Orthorhombic CuFe8Pt from first principles

This crystal was modelled from MnFe8Co (Cmmm; itself made from MnFe4 by substitution) by replacing Co by Pt, then replacing Mn by Cu.

Structure relaxed by PBEsol in the program VASP. Relaxed separately: the machine-learned potential PET-OMat-S.

Computing times, on virtual CPUs of a shared Intel Xeon server
Method | k-points | One run
PBEsol (VASP) | 11×8×8 | 2.9 min on 16 CPUs
PET-OMat-S | n/a | under 1 s on 1 CPU
One run is the wall time to compute the 10-atom cell from scratch, at fixed geometry with those k-points, plus any analysis of its bands, orbitals and charges, which differs between methods.

The density of states is a broadened average over interpolated bands, and can be 20% or more from the value at the Fermi level itself. The spins were started parallel, and another order may lie lower.

data_CuFe8Pt
_symmetry_space_group_name_H-M 'Cmmm'
_symmetry_Int_Tables_number 65
_cell_length_a 4.017
_cell_length_b 20.107
_cell_length_c 2.866
_cell_angle_alpha 90
_cell_angle_beta 90
_cell_angle_gamma 90
loop_
_atom_site_label
_atom_site_fract_x
_atom_site_fract_y
_atom_site_fract_z
Cu1 0 0 0
Fe1 0 0.1043 0.5
Fe2 0 0.2984 0.5
Fe3 0 0.3942 0
Fe4 0 0.2011 0
Pt1 0 0.5 0.5

At 0 K, PET-OMat-S finds almost no stiffness against one strain.

Property | Method and value
Formation energy (eV/atom) | PBEsol gives 0.020, PET-OMat-S gives −0.004
Spin moment per atom (μB) | PBEsol gives 1.94
Volume per atom (Å³) | PBEsol gives 11.57, PET-OMat-S gives 12.15
Density of states at E_F (states/eV per atom) | PBEsol gives 0.92

It has no band gap in PBEsol, and the states at the Fermi level are mainly Fe d.